Relaxed structures: Li2Si2O5

In Li2Si2O5, one Si atom in 8 was replaced by B or V. All runs used one cell of 36 atoms, in which the atoms and the lattice relaxed.

Li2Si2O5 (P2), relaxed in PBE (VASP):
{"group": "P2", "cell": {"a": 5.878, "b": 4.843, "c": 7.949, "beta": 111.7}, "sites": [["Li", "2e", 0.0946, 0.9024, 0.8849], ["Li", "2e", 0.2096, 0.4024, 0.1151], ["O", "1b", 0, 0.4627, 0.5], ["O", "1d", 0.5, 0.9628, 0.5], ["O", "2e", 0.0969, 0.5001, 0.8571], ["O", "2e", 0.2397, 0.0001, 0.1429], ["O", "2e", 0.2705, 0.0729, 0.7259], ["O", "2e", 0.4555, 0.5729, 0.7259], ["Si", "2e", 0.1964, 0.4068, 0.7042], ["Si", "2e", 0.4921, 0.9069, 0.2958]]}

B substituting for Si in Li2Si2O5 (P2), 1 in 8, spin-polarized, relaxed in PBE (VASP):
36
Lattice="5.8625 -0.0187 4.7968 -5.8586 0.0061 4.7921 2.9459 -7.3028 0.0107" pbc="T T T"
Li 0.858 -0.862 1.937
Li 2.045 -6.38 1.951
O 3.924 -6.28 2.399
O -1.033 -0.986 2.395
O 2.348 -2.014 2.722
O 0.608 -5.281 2.775
Li -1.953 -6.451 4.327
B 6.707 -5.132 4.327
Si -3.877 -2.282 4.322
Si 2.01 -2.146 4.345
Li 4.965 -0.905 4.276
Li -0.911 -0.823 4.345
Li 3.869 -6.462 4.353
Si 0.952 -5.146 4.396
O 1.504 -3.647 4.686
O 7.742 -6.067 4.76
O -4.914 -1.13 4.756
O 0.959 -1.041 4.793
O 1.992 -6.261 4.851
O 5.447 -5.388 5.099
O -2.418 -2.085 5.115
O 3.483 -1.946 5.109
O -0.498 -5.312 5.202
Si 5.055 -5.164 6.697
Si -2.041 -2.173 6.736
Si 3.847 -2.172 6.721
Li 0.868 -0.849 6.715
Li 2.064 -6.375 6.816
Si -0.854 -5.147 6.833
O 4.49 -3.649 6.923
O -1.455 -3.648 7.074
O 4.002 -6.266 7.198
O -1.026 -1.014 7.163
O 2.372 -2.12 7.509
O 0.567 -5.294 7.667
O 1.402 -3.797 9.447

V substituting for Si in Li2Si2O5 (P2), 1 in 8, spin-polarized, relaxed in PBE (VASP):
36
Lattice="5.9029 0.031 4.881 -5.8993 -0.0193 4.8765 2.9189 -7.4398 -0.0078" pbc="T T T"
Li 0.925 -0.833 1.969
Li 1.994 -6.636 2.08
O 3.89 -6.341 2.38
O -0.953 -1.12 2.42
O 0.459 -5.412 2.759
O 2.444 -2.011 2.808
Li -2.051 -6.62 4.421
Li 3.816 -6.546 4.354
Si 0.86 -5.225 4.372
Si 2.032 -2.205 4.416
Si -3.793 -2.111 4.445
Li 5.057 -0.961 4.421
Li -0.861 -0.863 4.381
V 6.84 -5.213 4.456
O 1.437 -3.714 4.622
O 1.899 -6.37 4.795
O 1.012 -1.058 4.871
O -4.866 -1.03 4.913
O 7.786 -6.511 4.968
O -0.607 -5.38 5.167
O 5.158 -5.401 5.26
O 3.48 -2.073 5.256
O -2.345 -1.939 5.259
Li 1.986 -6.601 6.775
Si -0.952 -5.246 6.802
Li 0.913 -0.815 6.837
Si 4.865 -5.229 6.88
Si -1.997 -2.193 6.874
Si 3.868 -2.188 6.875
O -1.484 -3.724 7.085
O 4.337 -3.712 7.195
O 3.836 -6.35 7.385
O -0.945 -1.092 7.36
O 0.523 -5.447 7.535
O 2.439 -1.914 7.703
O 1.611 -3.609 9.592
